Relaxed structures: MgCdPI

One point defect at a time was put into strained MgCdPI: P vacancy; P-on-I antisite. The perfect cell has 36 atoms. Its lattice was held, and the atoms relaxed.

MgCdPI (P3m1), under -1% of biaxial strain in the (0001) plane (on the ordered crystal's own axes), relaxed in PBE:
{"group": "P3m1", "cell": {"a": 4.302, "c": 8.186}, "sites": [["Cd", "1b", "1/3", "2/3", 0.6052], ["I", "1b", "1/3", "2/3", 0.1096], ["Mg", "1c", "2/3", "1/3", 0.9204], ["P", "1c", "2/3", "1/3", 0.6248]]}

A neutral P vacancy in MgCdPI (P3m1), under -1% of biaxial strain in the (0001) plane (on the ordered crystal's own axes), 36-atom cell, relaxed in PBE:
{"group": "R3m", "cell": {"a": 12.906, "c": 24.559}, "sites": [["Cd", "9b", 0.11, 0.2199, 0.6533], ["Cd", "9b", 0.1107, 0.2214, 0.3139], ["Cd", "9b", 0.1109, 0.2218, 0.9774], ["I", "9b", 0.1099, 0.2198, 0.8138], ["I", "9b", 0.1108, 0.2216, 0.4822], ["I", "9b", 0.111, 0.222, 0.1467], ["Mg", "3a", 0, 0, 0.0845], ["Mg", "3a", 0, 0, 0.4195], ["Mg", "3a", 0, 0, 0.7157], ["Mg", "18c", 0.0014, 0.3294, 0.7535], ["P", "3a", 0, 0, 0.3206], ["P", "3a", 0, 0, 0.9856], ["P", "18c", 0.0015, 0.3336, 0.3208]]}

A neutral P-on-I antisite in MgCdPI (P3m1), under -1% of biaxial strain in the (0001) plane (on the ordered crystal's own axes), 36-atom cell, spin-polarized, relaxed in PBE:
{"group": "R3m", "cell": {"a": 12.906, "c": 24.559}, "sites": [["Cd", "3a", 0, 0, 0.0895], ["Cd", "3a", 0, 0, 0.4272], ["Cd", "3a", 0, 0, 0.7081], ["Cd", "18c", 0.0013, 0.3377, 0.0901], ["I", "3a", 0, 0, 0.257], ["I", "3a", 0, 0, 0.9227], ["I", "18c", 0.0011, 0.327, 0.9235], ["Mg", "9b", 0.186, 0.093, 0.5446], ["Mg", "9b", 0.2167, 0.1083, 0.8589], ["Mg", "9b", 0.2208, 0.4416, 0.8628], ["P", "3a", 0, 0, 0.5997], ["P", "9b", 0.2109, 0.1054, 0.7591], ["P", "9b", 0.2215, 0.443, 0.7631], ["P", "9b", 0.2215, 0.1108, 0.443]]}
